Relaxed structures: Ca2AlBiO6

In Ca2AlBiO6 at 6 GPa, every Bi atom was replaced by V or As. Each began in the structure of Ca2AlBiO6, and the atoms and the lattice relaxed at 6 GPa within its symmetry.

Ca2AlVO6 (Fm-3m), at 6 GPa, relaxed in r2SCAN (VASP):
{"group": "Fm-3m", "cell": {"a": 7.384}, "sites": [["Al", "4b", 0, 0, 0.5], ["Ca", "8c", 0.25, 0.25, 0.25], ["O", "24e", 0, 0, 0.2497], ["V", "4a", 0, 0, 0]]}

Ca2AlVO6 (Fm-3m), at 6 GPa, relaxed in PBEsol (VASP):
{"group": "Fm-3m", "cell": {"a": 7.371}, "sites": [["Al", "4b", 0, 0, 0.5], ["Ca", "8c", 0.25, 0.25, 0.25], ["O", "24e", 0, 0, 0.2496], ["V", "4a", 0, 0, 0]]}

Ca2AlAsO6 (Fm-3m), at 6 GPa, relaxed in r2SCAN (VASP):
{"group": "Fm-3m", "cell": {"a": 7.323}, "sites": [["Al", "4b", 0, 0, 0.5], ["As", "4a", 0, 0, 0], ["Ca", "8c", 0.25, 0.25, 0.25], ["O", "24e", 0, 0, 0.2461]]}

Ca2AlAsO6 (Fm-3m), at 6 GPa, relaxed in PBEsol (VASP):
{"group": "Fm-3m", "cell": {"a": 7.33}, "sites": [["Al", "4b", 0, 0, 0.5], ["As", "4a", 0, 0, 0], ["Ca", "8c", 0.25, 0.25, 0.25], ["O", "24e", 0, 0, 0.2467]]}
